Relaxed structures: Au2Mg

The amount of Zn in Au2Mg was varied, by putting it in place of one Mg atom in cells of 27 and 15 atoms. In each cell the atoms and the lattice relaxed.

Zn substituting for Mg in Au2Mg (I4/mmm), 11.1% Zn, relaxed in r2SCAN (VASP):
{"group": "I4/mmm", "cell": {"a": 10.311, "c": 8.847}, "sites": [["Au", "4e", 0, 0, 0.3414], ["Au", "16m", 0.1648, 0.1648, 0.1601], ["Au", "16n", 0, 0.3332, 0.3399], ["Mg", "8h", 0.1681, 0.1681, 0.5], ["Mg", "8i", 0, 0.3334, 0], ["Zn", "2a", 0, 0, 0]]}

Zn substituting for Mg in Au2Mg (I4/mmm), 11.1% Zn, relaxed in PBEsol (Quantum ESPRESSO):
{"group": "I4/mmm", "cell": {"a": 10.216, "c": 8.808}, "sites": [["Au", "4e", 0, 0, 0.3406], ["Au", "16m", 0.1644, 0.1644, 0.1613], ["Au", "16n", 0, 0.3333, 0.3388], ["Mg", "8h", 0.1682, 0.1682, 0.5], ["Mg", "8i", 0, 0.3332, 0], ["Zn", "2a", 0, 0, 0]]}

Zn substituting for Mg in Au2Mg (I4/mmm), 20% Zn, relaxed in r2SCAN (VASP) (doubtful):
{"group": "I4/m", "cell": {"a": 7.655, "c": 8.865}, "sites": [["Au", "4e", 0, 0, 0.3426], ["Au", "16i", 0.096, 0.2944, 0.1606], ["Mg", "8h", 0.0978, 0.3009, 0.5], ["Zn", "2a", 0, 0, 0]]}

Zn substituting for Mg in Au2Mg (I4/mmm), 20% Zn, relaxed in PBEsol (Quantum ESPRESSO):
{"group": "I4/m", "cell": {"a": 7.583, "c": 8.825}, "sites": [["Au", "4e", 0, 0, 0.3423], ["Au", "16i", 0.0954, 0.2935, 0.1617], ["Mg", "8h", 0.0977, 0.3011, 0.5], ["Zn", "2a", 0, 0, 0]]}
